Relaxed structures: PtCoO2

The amount of Fe in strained PtCoO2 was varied, by putting it in place of one Co atom in cells of 28 and 16 atoms. In each cell the atoms and the lattice normal to the strained plane relaxed.

PtCoO2 (R-3m), under -2.25% of biaxial strain in the (0001) plane (on the ordered crystal's own axes), relaxed in PBE (Quantum ESPRESSO):
{"group": "R-3m", "cell": {"a": 2.788, "c": 18.111}, "sites": [["Co", "3b", 0, 0, 0.5], ["O", "6c", 0, 0, 0.1114], ["Pt", "3a", 0, 0, 0]]}

Fe substituting for Co in PtCoO2 (R-3m), under -2.25% of biaxial strain in the (0001) plane (on the ordered crystal's own axes), 14.3% Fe, spin-polarized, relaxed in PBE (Quantum ESPRESSO):
{"group": "R-3", "cell": {"a": 7.377, "c": 18.154}, "sites": [["Co", "18f", 0.0478, 0.2382, 0.6666], ["Fe", "3a", 0, 0, 0], ["O", "6c", 0, 0, 0.3886], ["O", "18f", 0.0474, 0.2381, 0.0556], ["O", "18f", 0.0478, 0.2381, 0.2782], ["Pt", "3b", 0, 0, 0.5], ["Pt", "18f", 0.0476, 0.2387, 0.1668]]}

Fe substituting for Co in PtCoO2 (R-3m), under -2.25% of biaxial strain in the (0001) plane (on the ordered crystal's own axes), 25% Fe, spin-polarized, relaxed in PBE (Quantum ESPRESSO):
{"group": "R-3m", "cell": {"a": 5.577, "c": 18.181}, "sites": [["Co", "9e", 0, 0.5, 0], ["Fe", "3a", 0, 0, 0], ["O", "6c", 0, 0, 0.3888], ["O", "18h", 0.0001, 0.5001, 0.3887], ["Pt", "3b", 0, 0, 0.5], ["Pt", "9d", 0, 0.5, 0.5]]}
